Relaxed structures: Cd3In

A uniaxial stress strained Cd3In along [100]. Positive strain is tensile. Indices refer to the conventional cell of the ordered crystal (Immm). On the tetragonal axes of the simpler crystal in which Cd and In aren't told apart, [100] is of the type <001>. The atoms and the rest of the lattice relaxed, so that the only stress is the imposed one.

Cd3In (Immm), relaxed in PBEsol (VASP):
{"group": "Immm", "cell": {"a": 2.926, "b": 5.547, "c": 11.121}, "sites": [["Cd", "2a", 0, 0, 0], ["Cd", "4j", 0, 0.5, 0.2591], ["In", "2c", 0, 0, 0.5]]}

Cd3In (Immm), -1.6% uniaxial strain along [100], relaxed in PBEsol (VASP):
{"group": "Immm", "cell": {"a": 2.879, "b": 5.568, "c": 11.196}, "sites": [["Cd", "2a", 0, 0, 0], ["Cd", "4j", 0, 0.5, 0.2588], ["In", "2c", 0, 0, 0.5]]}

Cd3In (Immm), -0.8% uniaxial strain along [100], relaxed in PBEsol (VASP):
{"group": "Immm", "cell": {"a": 2.902, "b": 5.555, "c": 11.158}, "sites": [["Cd", "2d", 0, 0.5, 0], ["Cd", "4i", 0, 0, 0.2589], ["In", "2b", 0, 0.5, 0.5]]}

Cd3In (Immm), +0.8% uniaxial strain along [100], relaxed in PBEsol (VASP):
{"group": "Immm", "cell": {"a": 2.949, "b": 5.539, "c": 11.086}, "sites": [["Cd", "2a", 0, 0, 0], ["Cd", "4j", 0, 0.5, 0.2593], ["In", "2c", 0, 0, 0.5]]}

Cd3In (Immm), +1.6% uniaxial strain along [100], relaxed in PBEsol (VASP):
{"group": "Immm", "cell": {"a": 2.972, "b": 5.533, "c": 11.039}, "sites": [["Cd", "2a", 0, 0, 0], ["Cd", "4j", 0, 0.5, 0.2595], ["In", "2c", 0, 0, 0.5]]}

Cd3In (Immm), +1.6% uniaxial strain along [100], other dimensions held, relaxed in PBEsol (VASP):
{"group": "Immm", "cell": {"a": 2.972, "b": 5.545, "c": 11.124}, "sites": [["Cd", "2a", 0, 0, 0], ["Cd", "4j", 0, 0.5, 0.2597], ["In", "2c", 0, 0, 0.5]]}
